Magnetic moments of Lu2Y3V2O12 (C2/m)

The starting structure is that of Y5Mo2O12 (C2/m), with Mo replaced by V, and the Y on one of its sites replaced by Lu.

Method
VASP relaxed the atoms and the lattice in PBE+U, with PBE PAW potentials (O, V_pv, Y_sv, Lu_3), a 520 eV cutoff, Gaussian smearing of 0.05 eV, U = 3.25 eV on V d and 5×5×3 k-points along the computed cell's own vectors. r2SCAN was run once at that geometry, with no U, from the same starting spins. The spins are collinear and spin–orbit coupling is left out, so no moment has an orbital part. An atom's moment is the part within a sphere round it, so the atoms' moments needn't add up to the cell's. In a test, such moments on V to Ni lay typically 0.2 to 0.4 μB from measured ordered moments. In a test, a search of spin orders like the one below ended with antiparallel spins for three in four known antiferromagnets, and with parallel ones for seven in eight ferromagnets.

Computing times, on virtual CPUs of a shared server
Method | k-points | Work | Runs | Total CPU time
PBE+U (VASP) | 5×5×3 | 1 cell of 19 atoms, relaxed | 5 | 2.5 h
r2SCAN (VASP) | 5×5×3 | 1 cell of 19 atoms, fixed geometry | 1 | 82 min
A total includes any relaxation, mostly from another method's geometry, and further runs for band edges, spin states, other properties or references, whose cells and meshes can differ.

A machine-learned potential finds that the relaxed structure, once disturbed, distorts and gains about 6 meV per atom or more. With the Lu_3 pseudopotential, Lu's bonds to O and F come out up to about 1% shorter than in all-electron runs with the same functional, and volumes up to 4% smaller. The PBE+U formation energy is against the pure elements, each relaxed by the same method but with no U on V. It includes the fitted corrections of Wang et al. (2021) that the Materials Project uses: −0.687 eV for each O and −1.700 eV for each V. In a test on known compounds, such values lay typically 0.05 eV per atom from measured enthalpies, and over 0.18 in one case of ten. It doesn't show whether the crystal is stable against other compounds.

Structure
The crystal is monoclinic, C2/m (No. 12), with a = 12.147 Å, b = 5.738 Å, c = 7.261 Å, β = 107.9°. These and the sites are of the conventional cell, and the computed one has 19 atoms.

Element | Site | Position | Spin moment in PBE+U (μB) | Spin moment in r2SCAN (μB)
O | 4i | 0.0019, 0, 0.1827 | −0.01 | 0.01
O | 4i | 0.4974, 0, 0.1853 | −0.03 | 0.00
O | 8j | 0.1552, 0.2497, 0.5711 | 0.00 | 0.00
O | 8j | 0.1609, 0.2388, 0.0844 | −0.02 | −0.02
V | 4g | 0, 0.2659, 0 | 0.56 | 0.52
Y | 2d | 0, 1/2, 1/2 | 0.02 | 0.02
Y | 4i | 0.8110, 0, 0.1732 | 0.00 | 0.00
Lu | 4i | 0.1954, 0, 0.3599 | 0.00 | 0.00

Results
Property | Method and value
Net spin moment of the 19-atom cell | PBE+U gives 1.00 μB, r2SCAN gives 1.00 μB
Formation energy | PBE+U gives −3.557 eV/atom
Volume | PBE+U gives 12.67 Å³ per atom

In PBE+U the state given has parallel spins, and a gap at the computed k-points. Its spins started with sizes of 3 μB on V. The crystal was first relaxed from a start with parallel spins, and one other pattern of signs was then tried at that geometry. The first state is the one given. The other had antiparallel spins that cancel, and lay 137 meV per atom of V above it. An order that wasn't tried may lie lower. The relaxation kept the symmetry of the atoms and their starting spins. Any distortions of under 0.02 Å were then averaged out.